Relaxed structures: CuGaSe2

Films of CuGaSe2 with (110) faces were cut to different thicknesses. Each has the bulk's composition, and bare surfaces. The in-plane lattice was held at the bulk's, and all atoms relaxed.

The (110) surface of CuGaSe2 (I-42d), 9.8 Å film, relaxed in PBEsol:
20
Lattice="6.795 -0.0002 0 -2.23 6.4186 0 0 0 20.9412" pbc="T T F"
Se 3.447 2.426 6.141
Se -1.115 5.615 6.55
Ga 3.14 0.36 7.144
Cu 5.32 3.345 7.115
Cu 2.516 2.971 8.249
Se 0.147 2.372 8.484
Se 2.32 5.44 8.544
Ga 4.57 6.359 8.549
Se 3.464 2.359 10.379
Ga -1.022 3.143 10.471
Cu 1.225 6.378 10.471
Se -1.039 5.582 10.563
Ga 2.34 3.224 12.392
Se 2.47 5.651 12.397
Se 0.09 2.292 12.457
Cu -1.928 6.276 12.692
Ga 2.973 0.125 13.797
Cu 5.434 3.504 13.826
Se 3.408 2.419 14.391
Se -1.108 5.575 14.8

The (110) surface of CuGaSe2 (I-42d), 13.8 Å film, relaxed in PBEsol:
28
Lattice="6.795 -0.0002 0 -2.23 6.4186 0 0 0 24.8796" pbc="T T F"
Se 3.448 2.442 6.184
Se -1.125 5.638 6.515
Cu 5.328 3.38 7.128
Ga 3.121 0.365 7.158
Cu 2.496 2.959 8.289
Se 0.129 2.392 8.519
Se 2.316 5.429 8.523
Ga 4.547 6.375 8.508
Se 3.466 2.351 10.422
Cu 1.19 6.375 10.4
Ga -1.038 3.197 10.499
Se -1.071 5.629 10.514
Ga 2.338 3.17 12.44
Se 2.337 5.604 12.366
Cu -2.223 6.414 12.44
Se 0.038 2.372 12.513
Se -1.104 5.583 14.366
Ga 1.204 6.35 14.381
Se 3.482 2.373 14.457
Cu -1.066 3.203 14.48
Ga 0.035 0.031 16.371
Se 0.197 2.45 16.357
Se 2.348 5.512 16.36
Cu 2.589 3.09 16.59
Ga 5.244 3.35 17.721
Cu 3.121 0.276 17.751
Se -1.13 5.631 18.364
Se 3.39 2.36 18.696

The (110) surface of CuGaSe2 (I-42d), 17.7 Å film, relaxed in PBEsol:
36
Lattice="6.795 -0.0002 0 -2.23 6.4186 0 0 0 28.8181" pbc="T T F"
Se 3.439 2.444 6.169
Se -1.134 5.642 6.528
Cu 5.314 3.38 7.123
Ga 3.116 0.373 7.158
Cu 2.491 2.975 8.272
Se 0.123 2.397 8.507
Se 2.305 5.442 8.537
Ga 4.542 6.381 8.523
Se 3.456 2.364 10.402
Cu 1.185 6.387 10.422
Ga -1.046 3.2 10.485
Se -1.075 5.63 10.531
Ga 2.32 3.187 12.409
Se 2.324 5.624 12.398
Se 0.037 2.357 12.487
Cu -2.221 6.394 12.47
Se 3.459 2.417 14.416
Cu -1.086 3.189 14.409
Se -1.095 5.567 14.402
Ga 1.193 6.401 14.409
Se 0.068 2.401 16.331
Cu 2.309 3.209 16.348
Se 2.297 5.587 16.42
Ga -2.197 6.39 16.409
Se 3.406 2.377 18.288
Ga -1.083 3.147 18.333
Se -1.046 5.587 18.417
Cu 1.203 6.413 18.396
Se 0.059 2.306 20.311
Ga 2.31 3.243 20.295
Se 2.464 5.664 20.281
Cu -1.94 6.299 20.546
Ga 2.953 0.143 21.66
Cu 5.398 3.499 21.695
Se 3.376 2.428 22.29
Se -1.128 5.578 22.649
